Relaxed structures: TiCoGe

A uniaxial stress strained TiCoGe along [11-20]. Positive strain is tensile. The atoms and the rest of the lattice relaxed, so that the only stress is the imposed one.

TiCoGe (P-62m), spin-polarized, relaxed in r2SCAN+rVV10:
{"group": "P-62m", "cell": {"a": 6.152, "c": 3.682}, "sites": [["Co", "3g", 0, 0.7556, 0.5], ["Ge", "1a", 0, 0, 0], ["Ge", "2d", "1/3", "2/3", 0.5], ["Ti", "3f", 0, 0.4299, 0]]}

TiCoGe (P-62m), -1.2% uniaxial strain along [11-20], spin-polarized, relaxed in r2SCAN:
{"group": "Amm2", "cell": {"a": 3.712, "b": 10.707, "c": 6.096}, "sites": [["Co", "2b", 0.5, 0, 0.755], ["Co", "4e", 0.5, 0.1222, 0.1201], ["Ge", "2a", 0, 0, 0.9998], ["Ge", "4e", 0.5, 0.1665, 0.4998], ["Ti", "2a", 0, 0, 0.4342], ["Ti", "4d", 0, 0.2158, 0.7856]]}

TiCoGe (P-62m), -1.2% uniaxial strain along [11-20], spin-polarized, relaxed in PBEsol:
{"group": "Amm2", "cell": {"a": 3.739, "b": 10.566, "c": 6.013}, "sites": [["Co", "2b", 0.5, 0, 0.7576], ["Co", "4e", 0.5, 0.1207, 0.1186], ["Ge", "2a", 0, 0, 0], ["Ge", "4e", 0.5, 0.1667, 0.4997], ["Ti", "2a", 0, 0, 0.4361], ["Ti", "4d", 0, 0.2164, 0.7848]]}

TiCoGe (P-62m), -1.2% uniaxial strain along [11-20], spin-polarized, relaxed in r2SCAN+rVV10:
{"group": "Amm2", "cell": {"a": 3.703, "b": 10.675, "c": 6.078}, "sites": [["Co", "2b", 0.5, 0, 0.7553], ["Co", "4e", 0.5, 0.1221, 0.12], ["Ge", "2a", 0, 0, 0.9998], ["Ge", "4e", 0.5, 0.1665, 0.4998], ["Ti", "2a", 0, 0, 0.4339], ["Ti", "4d", 0, 0.2157, 0.7857]]}

TiCoGe (P-62m), -2.4% uniaxial strain along [11-20], spin-polarized, relaxed in r2SCAN:
{"group": "Amm2", "cell": {"a": 3.732, "b": 10.729, "c": 6.022}, "sites": [["Co", "2b", 0.5, 0, 0.7545], ["Co", "4e", 0.5, 0.1221, 0.1178], ["Ge", "2a", 0, 0, 0.9995], ["Ge", "4e", 0.5, 0.1663, 0.4996], ["Ti", "2a", 0, 0, 0.4383], ["Ti", "4d", 0, 0.2165, 0.7864]]}

TiCoGe (P-62m), -2.4% uniaxial strain along [11-20], spin-polarized, relaxed in PBEsol:
{"group": "Amm2", "cell": {"a": 3.757, "b": 10.597, "c": 5.94}, "sites": [["Co", "2b", 0.5, 0, 0.7565], ["Co", "4e", 0.5, 0.1206, 0.1165], ["Ge", "2a", 0, 0, 0], ["Ge", "4e", 0.5, 0.1668, 0.4994], ["Ti", "2a", 0, 0, 0.4404], ["Ti", "4d", 0, 0.2168, 0.7857]]}

TiCoGe (P-62m), -2.4% uniaxial strain along [11-20], spin-polarized, relaxed in r2SCAN+rVV10:
{"group": "Amm2", "cell": {"a": 3.724, "b": 10.695, "c": 6.005}, "sites": [["Co", "2b", 0.5, 0, 0.7547], ["Co", "4e", 0.5, 0.1219, 0.1178], ["Ge", "2a", 0, 0, 0.9995], ["Ge", "4e", 0.5, 0.1663, 0.4996], ["Ti", "2a", 0, 0, 0.4379], ["Ti", "4d", 0, 0.2164, 0.7865]]}

TiCoGe (P-62m), -3.6% uniaxial strain along [11-20], spin-polarized, relaxed in r2SCAN:
{"group": "Amm2", "cell": {"a": 3.754, "b": 10.752, "c": 5.948}, "sites": [["Co", "2b", 0.5, 0, 0.7538], ["Co", "4e", 0.5, 0.122, 0.1156], ["Ge", "2a", 0, 0, 0.9993], ["Ge", "4e", 0.5, 0.1663, 0.4994], ["Ti", "2a", 0, 0, 0.4424], ["Ti", "4d", 0, 0.2172, 0.7872]]}

TiCoGe (P-62m), -3.6% uniaxial strain along [11-20], spin-polarized, relaxed in PBEsol:
{"group": "Amm2", "cell": {"a": 3.774, "b": 10.632, "c": 5.867}, "sites": [["Co", "2b", 0.5, 0, 0.7552], ["Co", "4e", 0.5, 0.1206, 0.1143], ["Ge", "2a", 0, 0, 0.9999], ["Ge", "4e", 0.5, 0.167, 0.4991], ["Ti", "2a", 0, 0, 0.4446], ["Ti", "4d", 0, 0.2172, 0.7867]]}

TiCoGe (P-62m), -3.6% uniaxial strain along [11-20], spin-polarized, relaxed in r2SCAN+rVV10:
{"group": "Amm2", "cell": {"a": 3.746, "b": 10.716, "c": 5.931}, "sites": [["Co", "2b", 0.5, 0, 0.754], ["Co", "4e", 0.5, 0.1218, 0.1156], ["Ge", "2a", 0, 0, 0.9992], ["Ge", "4e", 0.5, 0.1663, 0.4995], ["Ti", "2a", 0, 0, 0.442], ["Ti", "4d", 0, 0.2171, 0.7872]]}

TiCoGe (P-62m), -3.6% uniaxial strain along [11-20], other dimensions held, spin-polarized, relaxed in r2SCAN:
{"group": "Amm2", "cell": {"a": 3.692, "b": 10.688, "c": 5.948}, "sites": [["Co", "2b", 0.5, 0, 0.7539], ["Co", "4e", 0.5, 0.1222, 0.1168], ["Ge", "2a", 0, 0, 0.9994], ["Ge", "4e", 0.5, 0.1663, 0.4996], ["Ti", "2a", 0, 0, 0.4383], ["Ti", "4d", 0, 0.2159, 0.7879]]}

TiCoGe (P-62m), -3.6% uniaxial strain along [11-20], other dimensions held, spin-polarized, relaxed in PBEsol:
{"group": "Amm2", "cell": {"a": 3.72, "b": 10.542, "c": 5.867}, "sites": [["Co", "2b", 0.5, 0, 0.7558], ["Co", "4e", 0.5, 0.1207, 0.1157], ["Ge", "2a", 0, 0, 0.9999], ["Ge", "4e", 0.5, 0.1669, 0.4994], ["Ti", "2a", 0, 0, 0.4408], ["Ti", "4d", 0, 0.2165, 0.7867]]}

TiCoGe (P-62m), -3.6% uniaxial strain along [11-20], other dimensions held, spin-polarized, relaxed in r2SCAN+rVV10:
{"group": "Amm2", "cell": {"a": 3.682, "b": 10.656, "c": 5.931}, "sites": [["Co", "2b", 0.5, 0, 0.754], ["Co", "4e", 0.5, 0.122, 0.1168], ["Ge", "2a", 0, 0, 0.9993], ["Ge", "4e", 0.5, 0.1663, 0.4996], ["Ti", "2a", 0, 0, 0.438], ["Ti", "4d", 0, 0.2158, 0.7879]]}
